Sr2Ba2SiGe (Imma)

This crystal was built from SrCaGe (P4/nmm) by replacing 50% of the Ge by Si in an ordered pattern, then replacing Ca by Ba.

Method
GPAW relaxed the cell in PBEsol, with GPAW's PBE PAW data sets, plane waves to 550 eV, Gaussian smearing of 0.1 eV. That geometry also served for r2SCAN (VASP). A copy was also relaxed with the machine-learned potential MACE-MPA-0.

Computing times, on virtual CPUs of a shared Intel Xeon server
Method | k-points | One run
PBEsol (GPAW) | 5×5×5 | 4 min on 8 CPUs
r2SCAN (VASP) | 5×5×5 | not given
MACE-MPA-0 | n/a | under 1 s on 1 CPU
One run is the wall time to compute the 12-atom cell from scratch, at fixed geometry with those k-points, plus any analysis of its bands, orbitals and charges, which differs between methods.

A machine-learned potential finds that this structure, once disturbed, distorts and gains at least 66 meV per atom. The density of states is a broadened average over interpolated bands, and can be 20% or more from the value at the Fermi level itself.

Structure
The crystal is orthorhombic (Imma). Its primitive cell in extended XYZ format, in Å:
12
Lattice="-5.036 5.036 0 -5.0348 -5.0348 0 5.0354 -0.0006 8.3698" pbc="T T T"
Ba -0.006 0.006 0
Ba -5.029 -0.005 0
Ba -2.523 -2.511 0
Ba -2.512 2.512 0
Si 2.518 0 6.242
Si -5.035 -2.517 2.128
Ge -2.518 0 6.235
Ge -5.036 2.518 2.135
Sr -7.553 0.001 3.177
Sr -2.518 0 3.169
Sr 0 2.518 5.193
Sr 0 -2.518 5.201

Properties
Formation energy (eV/atom): PBEsol gives −0.307, MACE-MPA-0 gives −0.286
Volume per atom (Å³): PBEsol gives 35.37, MACE-MPA-0 gives 37.87
Density of states within 0.4 eV of E_F (states/eV per atom): PBEsol gives 0.48, r2SCAN gives 0.30

It has no band gap in PBEsol.

Stability
At 0 K, MACE-MPA-0 finds it unstable, with imaginary vibration in a supercell of 48 atoms (down to 26i cm⁻¹).